Relaxed structures: Ta2NbRu

In Ta2NbRu, a fraction x of the Ta atoms was replaced by V. Every composition used one cell of 8 atoms with 4 of these sites, and the atoms and the lattice relaxed.

Ta2NbRu (P4/mmm), relaxed in optPBE-vdW (VASP):
{"group": "P4/mmm", "cell": {"a": 4.585, "c": 3.23}, "sites": [["Nb", "1a", 0, 0, 0], ["Ru", "1c", 0.5, 0.5, 0], ["Ta", "2e", 0, 0.5, 0.5]]}

Ta2NbRu (P4/mmm), relaxed in r2SCAN+SOC (our DFT code):
{"group": "P4/mmm", "cell": {"a": 4.557, "c": 3.205}, "sites": [["Nb", "1a", 0, 0, 0], ["Ru", "1c", 0.5, 0.5, 0], ["Ta", "2e", 0, 0.5, 0.5]]}

Ta3VNb2Ru2 (Fmmm), relaxed in PBEsol (our DFT code):
{"group": "Fmmm", "cell": {"a": 6.312, "b": 8.893, "c": 9.022}, "sites": [["Nb", "8e", 0.25, 0.25, 0], ["Ru", "8d", 0.25, 0, 0.25], ["Ta", "4b", 0, 0, 0.5], ["Ta", "8c", 0, 0.25, 0.25], ["V", "4a", 0, 0, 0]]}

Ta3VNb2Ru2 (Fmmm), relaxed in HSE06 (our DFT code):
{"group": "Fmmm", "cell": {"a": 6.333, "b": 8.894, "c": 9.092}, "sites": [["Nb", "8e", 0.25, 0.25, 0], ["Ru", "8d", 0.25, 0, 0.25], ["Ta", "4b", 0, 0, 0.5], ["Ta", "8c", 0, 0.25, 0.25], ["V", "4a", 0, 0, 0]]}

TaVNbRu (Imma), relaxed in PBEsol (our DFT code):
{"group": "Imma", "cell": {"a": 6.229, "b": 6.274, "c": 6.252}, "sites": [["Nb", "4d", 0.25, 0.25, 0.75], ["Ru", "4c", 0.25, 0.25, 0.25], ["Ta", "4a", 0, 0, 0], ["V", "4b", 0, 0, 0.5]]}

TaVNbRu (Imma), relaxed in optPBE-vdW (VASP):
{"group": "Imma", "cell": {"a": 6.316, "b": 6.356, "c": 6.332}, "sites": [["Nb", "4d", 0.25, 0.25, 0.75], ["Ru", "4c", 0.25, 0.25, 0.25], ["Ta", "4a", 0, 0, 0], ["V", "4b", 0, 0, 0.5]]}

TaVNbRu (Imma), relaxed in r2SCAN+SOC (our DFT code):
{"group": "Imma", "cell": {"a": 6.27, "b": 6.314, "c": 6.292}, "sites": [["Nb", "4d", 0.25, 0.25, 0.75], ["Ru", "4c", 0.25, 0.25, 0.25], ["Ta", "4a", 0, 0, 0], ["V", "4b", 0, 0, 0.5]]}

TaVNbRu (Imma), relaxed in HSE06 (our DFT code):
{"group": "Imma", "cell": {"a": 6.245, "b": 6.297, "c": 6.272}, "sites": [["Nb", "4d", 0.25, 0.25, 0.75], ["Ru", "4c", 0.25, 0.25, 0.25], ["Ta", "4a", 0, 0, 0], ["V", "4b", 0, 0, 0.5]]}

TaV3Nb2Ru2 (Fmmm), relaxed in PBEsol (our DFT code):
{"group": "Fmmm", "cell": {"a": 6.158, "b": 8.654, "c": 8.813}, "sites": [["Nb", "8d", 0.25, 0, 0.25], ["Ru", "8e", 0.25, 0.25, 0], ["Ta", "4a", 0, 0, 0], ["V", "4b", 0, 0, 0.5], ["V", "8c", 0, 0.25, 0.25]]}

TaV3Nb2Ru2 (Fmmm), relaxed in HSE06 (our DFT code):
{"group": "Fmmm", "cell": {"a": 6.175, "b": 8.642, "c": 8.875}, "sites": [["Nb", "8d", 0.25, 0, 0.25], ["Ru", "8e", 0.25, 0.25, 0], ["Ta", "4a", 0, 0, 0], ["V", "4b", 0, 0, 0.5], ["V", "8c", 0, 0.25, 0.25]]}

V2NbRu (P4/mmm), relaxed in r2SCAN (our DFT code):
{"group": "P4/mmm", "cell": {"a": 4.33, "c": 3.053}, "sites": [["Nb", "1a", 0, 0, 0], ["Ru", "1c", 0.5, 0.5, 0], ["V", "2e", 0, 0.5, 0.5]]}

V2NbRu (P4/mmm), relaxed in PBEsol (our DFT code):
{"group": "P4/mmm", "cell": {"a": 4.301, "c": 3.032}, "sites": [["Nb", "1a", 0, 0, 0], ["Ru", "1c", 0.5, 0.5, 0], ["V", "2e", 0, 0.5, 0.5]]}

V2NbRu (P4/mmm), relaxed in optPBE-vdW (VASP):
{"group": "P4/mmm", "cell": {"a": 4.356, "c": 3.075}, "sites": [["Nb", "1a", 0, 0, 0], ["Ru", "1c", 0.5, 0.5, 0], ["V", "2e", 0, 0.5, 0.5]]}

V2NbRu (P4/mmm), relaxed in r2SCAN+SOC (our DFT code):
{"group": "P4/mmm", "cell": {"a": 4.33, "c": 3.054}, "sites": [["Nb", "1a", 0, 0, 0], ["Ru", "1c", 0.5, 0.5, 0], ["V", "2e", 0, 0.5, 0.5]]}

V2NbRu (P4/mmm), relaxed in HSE06 (our DFT code):
{"group": "P4/mmm", "cell": {"a": 4.31, "c": 3.04}, "sites": [["Nb", "1a", 0, 0, 0], ["Ru", "1c", 0.5, 0.5, 0], ["V", "2e", 0, 0.5, 0.5]]}
